Relaxed structures: As

One point defect at a time was put into pure As: As interstitial; H interstitial. The perfect cell has 32 atoms. Its lattice was held, and the atoms relaxed.

A neutral As interstitial in As (R-3m), 32-atom cell, relaxed in PBE (GPAW):
{"group": "R3m", "cell": {"a": 15.242, "c": 10.786}, "sites": [["As", "3a", 0, 0, 0.0925], ["As", "3a", 0, 0, 0.3144], ["As", "3a", 0, 0, 0.7595], ["As", "9b", 0.0019, 0.5009, 0.7754], ["As", "9b", 0.0824, 0.1648, 0.8876], ["As", "9b", 0.0832, 0.1663, 0.4379], ["As", "9b", 0.1676, 0.0838, 0.5606], ["As", "9b", 0.1692, 0.3384, 0.5738], ["As", "9b", 0.1969, 0.0984, 0.096], ["As", "18c", 0.0809, 0.4134, 0.8989], ["As", "18c", 0.0858, 0.4148, 0.4456]]}

A neutral H interstitial in As (R-3m), 32-atom cell, relaxed in PBE (GPAW):
{"group": "C2/m", "cell": {"a": 11.364, "b": 15.242, "c": 9.506, "beta": 118.52}, "sites": [["As", "4i", 0.1016, 0, 0.4772], ["As", "4i", 0.1028, 0.5, 0.4789], ["As", "4i", 0.126, 0, 0.0222], ["As", "4i", 0.1644, 0.5, 0.0333], ["As", "8j", 0.0223, 0.1271, 0.2766], ["As", "8j", 0.0244, 0.3759, 0.2751], ["As", "8j", 0.1025, 0.252, 0.4781], ["As", "8j", 0.1478, 0.2509, 0.0229], ["As", "8j", 0.2216, 0.1251, 0.2239], ["As", "8j", 0.2297, 0.3738, 0.2311], ["H", "2b", 0, 0.5, 0]]}
